Crystal record: NaYIn2Cl6 (R3)

This crystal was modelled from NaYIn2I6 (R3) by replacing I by Cl.

How was it computed?
The geometry is from r2SCAN (our DFT code, 500 eV cutoff) under symmetry constraints. Single-point runs followed with the hybrid HSE06 (VASP). Values from PBEsol (our DFT code) follow a separate relaxation.

Computing times, on virtual CPUs of a shared AMD EPYC server
Method | k-points | One run
r2SCAN (our DFT code) | 4×4×4 | 39 s on 1 CPU
PBEsol (our DFT code) | 4×4×4 | 22 s on 1 CPU
HSEsol (VASP) | 2×2×2 | not given
HSE06 (VASP) | 2×2×2 | not given
One run is the wall time to compute the 10-atom cell from scratch, at fixed geometry with those k-points, plus any analysis of its bands, orbitals and charges, which differs between methods.

Where are the atoms?
The crystal is trigonal (R3). Its primitive cell in JSON:
{"lattice_angstrom": [[3.7494, 2.1647, 6.0776], [-3.7494, 2.1647, 6.0776], [0.0, -4.3295, 6.0776]], "species": ["Na", "Y", "In", "In", "Cl", "Cl", "Cl", "Cl", "Cl", "Cl"], "fractional": [[0.9957, 0.9957, 0.9957], [0.4993, 0.4993, 0.4993], [0.7203, 0.7203, 0.7203], [0.2186, 0.2186, 0.2186], [0.1892, 0.3234, 0.7596], [0.3234, 0.7596, 0.1892], [0.7596, 0.1892, 0.3234], [0.6685, 0.282, 0.8188], [0.282, 0.8188, 0.6685], [0.8188, 0.6685, 0.282]]}

What does the calculation predict?
Property | Method and value
Band gap (eV) | r2SCAN gives 4.04, HSE06 gives 4.63, PBEsol gives 3.56
Formation energy (eV/atom) | r2SCAN gives −1.875, PBEsol gives −1.641
Volume per atom (Å³) | r2SCAN gives 29.60, PBEsol gives 28.86
Mean static permittivity | PBEsol gives 14.9

In r2SCAN the gap is nearly direct; the valence edge is mainly In s and Cl p; the conduction edge is mainly In p and Y d. LDA in the program GPAW disagrees on the volume per atom, giving 26.56 Å³.

What is known of its stability?
At 0 K, r2SCAN finds no imaginary vibration at the zone centre.